Relaxed structures: Pb2ZrSnO6

The Zr and Sn atoms of Pb2ZrSnO6 were arranged in different patterns on the sites that they share. All patterns used one cell of 20 atoms with 4 of these sites, and the atoms and the lattice relaxed.

Pb2ZrSnO6 (Imm2), relaxed in r2SCAN (VASP):
{"group": "Imm2", "cell": {"a": 5.834, "b": 8.248, "c": 5.94}, "sites": [["O", "4c", 0.2322, 0, 0.8005], ["O", "4c", 0.2403, 0.5, 0.7833], ["O", "4d", 0, 0.251, 0.5527], ["Pb", "4d", 0, 0.234, 0.9578], ["Sn", "2b", 0, 0.5, 0.5208], ["Zr", "2a", 0, 0, 0.5044]]}

Pb2ZrSnO6 (Imm2), relaxed in PBEsol (VASP):
{"group": "Imm2", "cell": {"a": 5.815, "b": 8.225, "c": 5.922}, "sites": [["O", "4c", 0.2311, 0, 0.7996], ["O", "4c", 0.24, 0.5, 0.7842], ["O", "4d", 0, 0.2505, 0.5523], ["Pb", "4d", 0, 0.2345, 0.9583], ["Sn", "2b", 0, 0.5, 0.5202], ["Zr", "2a", 0, 0, 0.5051]]}

Pb2ZrSnO6 (Amm2), relaxed in r2SCAN (VASP):
{"group": "Amm2", "cell": {"a": 8.206, "b": 5.858, "c": 5.935}, "sites": [["O", "4c", 0.2538, 0, 0.4459], ["O", "4d", 0, 0.234, 0.2045], ["O", "4e", 0.5, 0.2322, 0.2016], ["Pb", "4c", 0.2536, 0, 0.0396], ["Sn", "2b", 0.5, 0, 0.4813], ["Zr", "2a", 0, 0, 0.4886]]}
